Relaxed structures: Mg2SiO4

In Mg2SiO4, one Si atom in 6 was replaced by Cu, Zn or Pt. All runs used one cell of 42 atoms, in which the atoms and the lattice relaxed.

Cu substituting for Si in Mg2SiO4 (P-3m1), 1 in 6, spin-polarized, relaxed in HSE06:
{"group": "R3", "cell": {"a": 10.315, "c": 14.42}, "sites": [["Cu", "3a", 0, 0, 0.3532], ["Mg", "9b", 0.0013, 0.1686, 0.1637], ["Mg", "9b", 0.0045, 0.6711, 0.6655], ["Mg", "9b", 0.1662, 0.4991, 0.4999], ["Mg", "9b", 0.1666, 0.0006, 0.5022], ["O", "3a", 0, 0, 0.2323], ["O", "3a", 0, 0, 0.5804], ["O", "3a", 0, 0, 0.9103], ["O", "9b", 0, 0.8446, 0.4179], ["O", "9b", 0.0001, 0.3319, 0.4211], ["O", "9b", 0.001, 0.856, 0.7415], ["O", "9b", 0.002, 0.4799, 0.9264], ["O", "9b", 0.1421, 0.3334, 0.5928], ["O", "9b", 0.1452, 0.1444, 0.0711], ["O", "9b", 0.1461, 0.3353, 0.9252], ["Si", "3a", 0, 0, 0.0224], ["Si", "3a", 0, 0, 0.6921], ["Si", "9b", 0.0028, 0.3359, 0.9757]]}

Cu substituting for Si in Mg2SiO4 (P-3m1), 1 in 6, spin-polarized, relaxed in PBEsol:
{"group": "R3", "cell": {"a": 10.317, "c": 14.451}, "sites": [["Cu", "3a", 0, 0, 0.3537], ["Mg", "9b", 0.0006, 0.6639, 0.3324], ["Mg", "9b", 0.0014, 0.169, 0.1639], ["Mg", "9b", 0.1664, 0.0004, 0.5016], ["Mg", "9b", 0.1664, 0.499, 0.4999], ["O", "3a", 0, 0, 0.2322], ["O", "3a", 0, 0, 0.5793], ["O", "3a", 0, 0, 0.9099], ["O", "9b", 0.0003, 0.3321, 0.4218], ["O", "9b", 0.0009, 0.8551, 0.7413], ["O", "9b", 0.0018, 0.4807, 0.9263], ["O", "9b", 0.1432, 0.3334, 0.5929], ["O", "9b", 0.1461, 0.1453, 0.0714], ["O", "9b", 0.1469, 0.3351, 0.9252], ["O", "9b", 0.1563, 0.1563, 0.4174], ["Si", "3a", 0, 0, 0.0223], ["Si", "3a", 0, 0, 0.6915], ["Si", "9b", 0.0027, 0.3358, 0.976]]}

Cu substituting for Si in Mg2SiO4 (P-3m1), 1 in 6, spin-polarized, relaxed in r2SCAN:
{"group": "R3", "cell": {"a": 10.301, "c": 14.418}, "sites": [["Cu", "3a", 0, 0, 0.687], ["Mg", "9b", 0.0004, 0.6634, 0.6658], ["Mg", "9b", 0.0013, 0.1689, 0.4971], ["Mg", "9b", 0.1663, 0.4991, 0.8333], ["Mg", "9b", 0.1665, 0.0005, 0.8352], ["O", "3a", 0, 0, 0.2437], ["O", "3a", 0, 0, 0.5656], ["O", "3a", 0, 0, 0.9133], ["O", "9b", 0, 0.8439, 0.751], ["O", "9b", 0.0002, 0.332, 0.7546], ["O", "9b", 0.0009, 0.8556, 0.0748], ["O", "9b", 0.002, 0.4804, 0.2596], ["O", "9b", 0.1425, 0.3334, 0.9262], ["O", "9b", 0.1456, 0.1448, 0.4047], ["O", "9b", 0.1466, 0.3353, 0.2585], ["Si", "3a", 0, 0, 0.0252], ["Si", "3a", 0, 0, 0.3558], ["Si", "9b", 0.0028, 0.3359, 0.3091]]}

Cu substituting for Si in Mg2SiO4 (P-3m1), 1 in 6, spin-polarized, relaxed in r2SCAN+rVV10:
{"group": "R3", "cell": {"a": 10.262, "c": 14.397}, "sites": [["Cu", "3a", 0, 0, 0.3537], ["Mg", "9b", 0.0003, 0.6635, 0.3324], ["Mg", "9b", 0.0012, 0.1688, 0.1638], ["Mg", "9b", 0.1663, 0.4991, 0.4999], ["Mg", "9b", 0.1665, 0.0005, 0.5019], ["O", "3a", 0, 0, 0.2323], ["O", "3a", 0, 0, 0.5798], ["O", "3a", 0, 0, 0.9102], ["O", "9b", 0, 0.8434, 0.4176], ["O", "9b", 0.0003, 0.332, 0.4214], ["O", "9b", 0.0009, 0.8551, 0.7414], ["O", "9b", 0.0021, 0.4808, 0.9263], ["O", "9b", 0.1431, 0.3335, 0.5928], ["O", "9b", 0.146, 0.1453, 0.0714], ["O", "9b", 0.1472, 0.3353, 0.9252], ["Si", "3a", 0, 0, 0.0224], ["Si", "3a", 0, 0, 0.6918], ["Si", "9b", 0.0029, 0.3359, 0.9758]]}

Zn substituting for Si in Mg2SiO4 (P-3m1), 1 in 6, spin-polarized, relaxed in HSE06:
{"group": "R3", "cell": {"a": 10.295, "c": 14.593}, "sites": [["Mg", "9b", 0.0003, 0.169, 0.8336], ["Mg", "9b", 0.0025, 0.1675, 0.1613], ["Mg", "9b", 0.011, 0.6769, 0.662], ["Mg", "9b", 0.1669, 0.0028, 0.5062], ["O", "3a", 0, 0, 0.2227], ["O", "3a", 0, 0, 0.5849], ["O", "3a", 0, 0, 0.9087], ["O", "9b", 0.0003, 0.4724, 0.2602], ["O", "9b", 0.0013, 0.8554, 0.743], ["O", "9b", 0.0014, 0.8501, 0.4247], ["O", "9b", 0.0038, 0.336, 0.0877], ["O", "9b", 0.0041, 0.4832, 0.9283], ["O", "9b", 0.1466, 0.1454, 0.0664], ["O", "9b", 0.1488, 0.3382, 0.9252], ["Si", "3a", 0, 0, 0.0197], ["Si", "3a", 0, 0, 0.6949], ["Si", "9b", 0.0065, 0.3392, 0.9765], ["Zn", "3a", 0, 0, 0.3441]]}

Zn substituting for Si in Mg2SiO4 (P-3m1), 1 in 6, spin-polarized, relaxed in PBEsol:
{"group": "R3", "cell": {"a": 10.286, "c": 14.569}, "sites": [["Mg", "9b", 0.0005, 0.6645, 0.6655], ["Mg", "9b", 0.0025, 0.1689, 0.4955], ["Mg", "9b", 0.1653, 0.0009, 0.8369], ["Mg", "9b", 0.1656, 0.498, 0.8336], ["O", "3a", 0, 0, 0.2421], ["O", "3a", 0, 0, 0.5602], ["O", "3a", 0, 0, 0.9155], ["O", "9b", 0.0002, 0.4752, 0.5936], ["O", "9b", 0.0002, 0.8439, 0.7544], ["O", "9b", 0.001, 0.8546, 0.0757], ["O", "9b", 0.0028, 0.3361, 0.4215], ["O", "9b", 0.0034, 0.4829, 0.2603], ["O", "9b", 0.1467, 0.146, 0.402], ["O", "9b", 0.1485, 0.3371, 0.2582], ["Si", "3a", 0, 0, 0.0264], ["Si", "3a", 0, 0, 0.3537], ["Si", "9b", 0.0044, 0.3376, 0.3096], ["Zn", "3a", 0, 0, 0.6822]]}

Zn substituting for Si in Mg2SiO4 (P-3m1), 1 in 6, spin-polarized, relaxed in r2SCAN:
{"group": "R3", "cell": {"a": 10.273, "c": 14.55}, "sites": [["Mg", "9b", 0.0021, 0.1681, 0.4952], ["Mg", "9b", 0.0058, 0.6723, 0.9973], ["Mg", "9b", 0.1651, 0.4982, 0.8335], ["Mg", "9b", 0.1662, 0.0016, 0.8379], ["O", "3a", 0, 0, 0.2425], ["O", "3a", 0, 0, 0.5592], ["O", "3a", 0, 0, 0.9166], ["O", "9b", 0.0006, 0.8465, 0.7557], ["O", "9b", 0.001, 0.855, 0.0758], ["O", "9b", 0.003, 0.3359, 0.421], ["O", "9b", 0.0038, 0.4827, 0.2607], ["O", "9b", 0.1407, 0.3333, 0.9267], ["O", "9b", 0.1464, 0.1457, 0.4014], ["O", "9b", 0.1486, 0.3374, 0.2584], ["Si", "3a", 0, 0, 0.0271], ["Si", "3a", 0, 0, 0.3537], ["Si", "9b", 0.0052, 0.338, 0.3095], ["Zn", "3a", 0, 0, 0.6806]]}

Zn substituting for Si in Mg2SiO4 (P-3m1), 1 in 6, spin-polarized, relaxed in r2SCAN+rVV10:
{"group": "R3", "cell": {"a": 10.234, "c": 14.528}, "sites": [["Mg", "9b", 0.0022, 0.1683, 0.4952], ["Mg", "9b", 0.0051, 0.6717, 0.9975], ["Mg", "9b", 0.1651, 0.4982, 0.8336], ["Mg", "9b", 0.1662, 0.0016, 0.8378], ["O", "3a", 0, 0, 0.2424], ["O", "3a", 0, 0, 0.5593], ["O", "3a", 0, 0, 0.9164], ["O", "9b", 0.0001, 0.4746, 0.5934], ["O", "9b", 0.0006, 0.8457, 0.7555], ["O", "9b", 0.0008, 0.8544, 0.0759], ["O", "9b", 0.0031, 0.3361, 0.4212], ["O", "9b", 0.0038, 0.4833, 0.2606], ["O", "9b", 0.1468, 0.1462, 0.4016], ["O", "9b", 0.1491, 0.3375, 0.2583], ["Si", "3a", 0, 0, 0.0269], ["Si", "3a", 0, 0, 0.3537], ["Si", "9b", 0.0051, 0.338, 0.3096], ["Zn", "3a", 0, 0, 0.6807]]}
